MnCoPtNi6 (Cm)

This crystal was built from Co2PtNi6 (C2/m) by replacing 50% of the Co by Mn in an ordered pattern.

Method
VASP relaxed the cell in PBEsol, with PBE PAW potentials (Mn_pv, Co, Ni, Pt), a 500 eV cutoff, Gaussian smearing of 0.1 eV. That geometry also served for r2SCAN (VASP). A copy was also relaxed with the machine-learned potential PET-OMat-S.

Computing times, on virtual CPUs of a shared AMD EPYC server
Method | k-points | One run
PBEsol (VASP) | 10×10×5 | not given
r2SCAN (VASP) | 10×10×5 | not given
PET-OMat-S | n/a | under 1 s on 1 CPU
PBEsol+DMFT (w2dynamics) | 10×10×10 | 39 min on 16 CPUs
One run is the wall time to compute the 9-atom cell from scratch, at fixed geometry with those k-points, plus any analysis of its bands, orbitals and charges, which differs between methods. DMFT's k-points and times are for primitive cells, which can have fewer atoms, and one run covers its bands and all the iterations of its loop.

The formation energy's elemental references include antiferromagnetic fcc Mn. The spins were started parallel, and another order may lie lower.

Properties
Formation energy (eV/atom): PBEsol gives −0.043, PET-OMat-S gives −0.069
Spin moment per atom (μB): PBEsol gives 0.98, r2SCAN gives 1.12
Volume per atom (Å³): PBEsol gives 11.18, PET-OMat-S gives 11.62
Bulk modulus (GPa): PET-OMat-S gives 150

It has no band gap in PBEsol, and the states at the Fermi level are mainly Ni d. Dynamical mean-field theory (PBEsol+DMFT in w2dynamics; U = 7.3 eV and J = 0.88 eV on Co d; U = 6 eV and J = 0.76 eV on Mn d; U = 8.5 eV and J = 0.93 eV on Ni d) describes the paramagnet at 600 K. Such results depend on U and J. The paramagnet is a metal whose carriers scatter off the localised d electrons of Mn, so no mass enhancement is given. It has unscreened d moments of up to 3.4 μB.

Stability
At 0 K, PET-OMat-S finds no imaginary vibration in a supercell of 36 atoms. Its PBEsol energy of mixing from Co2PtNi6 and Mn2PtNi6 in the C2/m structure is +5 meV/atom.

Structure
The crystal is monoclinic (Cm). Its primitive cell in POSCAR format:
MnCoPtNi6
1.0
3.9799 -1.7688 -0.0014
3.9799 1.7688 -0.0014
-2.4046 0 7.147
Mn Co Ni Pt
1 1 6 1
Direct
0.3262 0.3262 0.7671
0.6757 0.6757 0.2353
0.9997 0.9997 0.3375
0.9978 0.9978 0.6586
0.332 0.332 0.4447
0.6622 0.6622 0.5495
0.3363 0.3363 0.1205
0.6669 0.6669 0.8843
0.0031 0.0031 0.0024